Relaxed structures: Rh5Zn

In Rh5Zn, a fraction x of the Zn atoms was replaced by Cd. Every composition used one cell of 12 atoms with 2 of these sites, and the atoms and the lattice relaxed.

Rh5Zn (P4/mmm), relaxed in SOGGA (VASP):
{"group": "P4/mmm", "cell": {"a": 2.68, "c": 11.115}, "sites": [["Rh", "1a", 0, 0, 0], ["Rh", "2g", 0, 0, 0.3349], ["Rh", "2h", 0.5, 0.5, 0.1692], ["Zn", "1d", 0.5, 0.5, 0.5]]}

Rh10ZnCd (I4/mmm), relaxed in PBEsol (our DFT code):
{"group": "I4/mmm", "cell": {"a": 3.819, "c": 22.858}, "sites": [["Cd", "2b", 0, 0, 0.5], ["Rh", "4d", 0, 0.5, 0.25], ["Rh", "4e", 0, 0, 0.1675], ["Rh", "4e", 0, 0, 0.3325], ["Rh", "8g", 0, 0.5, 0.0876], ["Zn", "2a", 0, 0, 0]]}

Rh10ZnCd (I4/mmm), relaxed in SOGGA (VASP):
{"group": "I4/mmm", "cell": {"a": 3.804, "c": 22.813}, "sites": [["Cd", "2b", 0, 0, 0.5], ["Rh", "4d", 0, 0.5, 0.25], ["Rh", "4e", 0, 0, 0.1677], ["Rh", "4e", 0, 0, 0.3324], ["Rh", "8g", 0, 0.5, 0.0879], ["Zn", "2a", 0, 0, 0]]}

Rh10ZnCd (I4/mmm), relaxed in r2SCAN+D3(BJ)-ATM (our DFT code):
{"group": "I4/mmm", "cell": {"a": 3.834, "c": 22.902}, "sites": [["Cd", "2b", 0, 0, 0.5], ["Rh", "4d", 0, 0.5, 0.25], ["Rh", "4e", 0, 0, 0.1674], ["Rh", "4e", 0, 0, 0.3326], ["Rh", "8g", 0, 0.5, 0.0875], ["Zn", "2a", 0, 0, 0]]}

Rh10ZnCd (I4/mmm), relaxed in HSE06 (our DFT code):
{"group": "I4/mmm", "cell": {"a": 3.829, "c": 22.867}, "sites": [["Cd", "2b", 0, 0, 0.5], ["Rh", "4d", 0, 0.5, 0.25], ["Rh", "4e", 0, 0, 0.1674], ["Rh", "4e", 0, 0, 0.3327], ["Rh", "8g", 0, 0.5, 0.0883], ["Zn", "2a", 0, 0, 0]]}

Rh5Cd (P4/mmm), relaxed in PBEsol (our DFT code):
{"group": "P4/mmm", "cell": {"a": 2.72, "c": 11.592}, "sites": [["Cd", "1d", 0.5, 0.5, 0.5], ["Rh", "1a", 0, 0, 0], ["Rh", "2g", 0, 0, 0.3174], ["Rh", "2h", 0.5, 0.5, 0.1619]]}

Rh5Cd (P4/mmm), relaxed in SOGGA (VASP):
{"group": "P4/mmm", "cell": {"a": 2.71, "c": 11.567}, "sites": [["Cd", "1d", 0.5, 0.5, 0.5], ["Rh", "1a", 0, 0, 0], ["Rh", "2g", 0, 0, 0.3169], ["Rh", "2h", 0.5, 0.5, 0.1617]]}

Rh5Cd (P4/mmm), relaxed in HSE06 (our DFT code):
{"group": "P4/mmm", "cell": {"a": 2.728, "c": 11.586}, "sites": [["Cd", "1d", 0.5, 0.5, 0.5], ["Rh", "1a", 0, 0, 0], ["Rh", "2g", 0, 0, 0.3165], ["Rh", "2h", 0.5, 0.5, 0.1622]]}
